Relaxed structures: CdCl2

In CdCl2, every Cl atom was replaced by Br or I. Each began in the structure of CdCl2, and the atoms and the lattice relaxed within its symmetry.

CdBr2 (R-3m), held on the lattice of CdCl2, relaxed in PBE+D3(BJ) (VASP):
{"group": "R-3m", "cell": {"a": 3.858, "c": 17.465}, "sites": [["Br", "6c", 0, 0, 0.2425], ["Cd", "3a", 0, 0, 0]]}
